Relaxed structures: In3Al3N4P2

One point defect at a time was put into In3Al3N4P2: In-on-Al antisite (next to 3 N and 1 P); In vacancy (site 2 of 3). The perfect cell has 36 atoms. Its lattice was held, and the atoms relaxed.

In3Al3N4P2 (P3m1), relaxed in PBE+D3 (CP2K):
{"group": "P3m1", "cell": {"a": 3.533, "c": 17.982}, "sites": [["Al", "1b", "1/3", "2/3", 0.8534], ["Al", "1c", "2/3", "1/3", 0.311], ["Al", "1c", "2/3", "1/3", 0.6676], ["In", "1b", "1/3", "2/3", 0.1621], ["In", "1b", "1/3", "2/3", 0.5184], ["In", "1c", "2/3", "1/3", 0.9997], ["N", "1b", "1/3", "2/3", 0.2865], ["N", "1b", "1/3", "2/3", 0.6402], ["N", "1b", "1/3", "2/3", 0.9582], ["N", "1c", "2/3", "1/3", 0.1215], ["P", "1c", "2/3", "1/3", 0.4434], ["P", "1c", "2/3", "1/3", 0.798]]}

A neutral In-on-Al antisite (next to 3 N and 1 P) in In3Al3N4P2 (P3m1), 36-atom cell, relaxed in r2SCAN (VASP):
{"group": "P31m", "cell": {"a": 6.1, "c": 17.839}, "sites": [["Al", "1a", 0, 0, 0.312], ["Al", "2b", "1/3", "2/3", 0.3092], ["Al", "2b", "1/3", "2/3", 0.6647], ["Al", "3c", 0, 0.3431, 0.8563], ["In", "1a", 0, 0, 0.6707], ["In", "1a", 0, 0, 0.9982], ["In", "2b", "1/3", "2/3", 0.0025], ["In", "3c", 0, 0.3307, 0.1615], ["In", "3c", 0, 0.3416, 0.5157], ["N", "1a", 0, 0, 0.12], ["N", "2b", "1/3", "2/3", 0.1237], ["N", "3c", 0, 0.3312, 0.2851], ["N", "3c", 0, 0.3375, 0.9613], ["N", "3c", 0, 0.3744, 0.6361], ["P", "1a", 0, 0, 0.4467], ["P", "1a", 0, 0, 0.8095], ["P", "2b", "1/3", "2/3", 0.4399], ["P", "2b", "1/3", "2/3", 0.7975]]}

A neutral In-on-Al antisite (next to 3 N and 1 P) in In3Al3N4P2 (P3m1), 36-atom cell, relaxed in PBE (VASP):
{"group": "P31m", "cell": {"a": 6.144, "c": 18.002}, "sites": [["Al", "1a", 0, 0, 0.3116], ["Al", "2b", "1/3", "2/3", 0.3087], ["Al", "2b", "1/3", "2/3", 0.6646], ["Al", "3c", 0, 0.3438, 0.8561], ["In", "1a", 0, 0, 0.6714], ["In", "1a", 0, 0, 0.998], ["In", "2b", "1/3", "2/3", 0.0025], ["In", "3c", 0, 0.3306, 0.1617], ["In", "3c", 0, 0.3414, 0.5162], ["N", "1a", 0, 0, 0.12], ["N", "2b", "1/3", "2/3", 0.1237], ["N", "3c", 0, 0.3312, 0.2855], ["N", "3c", 0, 0.3377, 0.961], ["N", "3c", 0, 0.3754, 0.6362], ["P", "1a", 0, 0, 0.4463], ["P", "1a", 0, 0, 0.81], ["P", "2b", "1/3", "2/3", 0.4398], ["P", "2b", "1/3", "2/3", 0.7971]]}

A neutral In-on-Al antisite (next to 3 N and 1 P) in In3Al3N4P2 (P3m1), 36-atom cell, relaxed in PBE+D3 (CP2K):
{"group": "P31m", "cell": {"a": 6.12, "c": 17.982}, "sites": [["Al", "1a", 0, 0, 0.3119], ["Al", "2b", "1/3", "2/3", 0.3091], ["Al", "2b", "1/3", "2/3", 0.665], ["Al", "3c", 0, 0.344, 0.8556], ["In", "1a", 0, 0, 0.6713], ["In", "1a", 0, 0, 0.9976], ["In", "2b", "1/3", "2/3", 0.0024], ["In", "3c", 0, 0.3305, 0.1621], ["In", "3c", 0, 0.3412, 0.5166], ["N", "1a", 0, 0, 0.1196], ["N", "2b", "1/3", "2/3", 0.1235], ["N", "3c", 0, 0.3313, 0.2859], ["N", "3c", 0, 0.3379, 0.9601], ["N", "3c", 0, 0.3755, 0.6367], ["P", "1a", 0, 0, 0.4459], ["P", "1a", 0, 0, 0.8097], ["P", "2b", "1/3", "2/3", 0.4397], ["P", "2b", "1/3", "2/3", 0.7967]]}

A neutral In vacancy (site 2 of 3) in In3Al3N4P2 (P3m1), 36-atom cell, relaxed in r2SCAN (VASP):
{"group": "P31m", "cell": {"a": 6.1, "c": 17.839}, "sites": [["Al", "1a", 0, 0, 0.8537], ["Al", "2b", "1/3", "2/3", 0.8542], ["Al", "3c", 0, 0.6728, 0.3162], ["Al", "3c", 0, 0.6843, 0.6593], ["In", "1a", 0, 0, 0.1619], ["In", "2b", "1/3", "2/3", 0.1654], ["In", "2b", "1/3", "2/3", 0.511], ["In", "3c", 0, 0.666, 0.0009], ["N", "1a", 0, 0, 0.2841], ["N", "1a", 0, 0, 0.6421], ["N", "1a", 0, 0, 0.9597], ["N", "2b", "1/3", "2/3", 0.2906], ["N", "2b", "1/3", "2/3", 0.6336], ["N", "2b", "1/3", "2/3", 0.9597], ["N", "3c", 0, 0.6646, 0.123], ["P", "3c", 0, 0.6651, 0.7956], ["P", "3c", 0, 0.7599, 0.4487]]}

A neutral In vacancy (site 2 of 3) in In3Al3N4P2 (P3m1), 36-atom cell, relaxed in PBE (VASP):
{"group": "P31m", "cell": {"a": 6.144, "c": 18.002}, "sites": [["Al", "1a", 0, 0, 0.8537], ["Al", "2b", "1/3", "2/3", 0.8543], ["Al", "3c", 0, 0.6734, 0.316], ["Al", "3c", 0, 0.6843, 0.6593], ["In", "1a", 0, 0, 0.1619], ["In", "2b", "1/3", "2/3", 0.1657], ["In", "2b", "1/3", "2/3", 0.5113], ["In", "3c", 0, 0.666, 0.0011], ["N", "1a", 0, 0, 0.284], ["N", "1a", 0, 0, 0.6424], ["N", "1a", 0, 0, 0.9593], ["N", "2b", "1/3", "2/3", 0.2912], ["N", "2b", "1/3", "2/3", 0.6341], ["N", "2b", "1/3", "2/3", 0.9594], ["N", "3c", 0, 0.6644, 0.123], ["P", "3c", 0, 0.6651, 0.7952], ["P", "3c", 0, 0.7658, 0.4483]]}

A neutral In vacancy (site 2 of 3) in In3Al3N4P2 (P3m1), 36-atom cell, relaxed in PBE+D3 (CP2K):
{"group": "P31m", "cell": {"a": 6.12, "c": 17.982}, "sites": [["Al", "1a", 0, 0, 0.8531], ["Al", "2b", "1/3", "2/3", 0.8536], ["Al", "3c", 0, 0.6726, 0.3168], ["Al", "3c", 0, 0.6841, 0.6592], ["In", "1a", 0, 0, 0.1625], ["In", "2b", "1/3", "2/3", 0.1664], ["In", "2b", "1/3", "2/3", 0.5117], ["In", "3c", 0, 0.666, 0.001], ["N", "1a", 0, 0, 0.2846], ["N", "1a", 0, 0, 0.6415], ["N", "1a", 0, 0, 0.9585], ["N", "2b", "1/3", "2/3", 0.2919], ["N", "2b", "1/3", "2/3", 0.6345], ["N", "2b", "1/3", "2/3", 0.9585], ["N", "3c", 0, 0.6643, 0.1228], ["P", "3c", 0, 0.6651, 0.7945], ["P", "3c", 0, 0.7641, 0.4486]]}
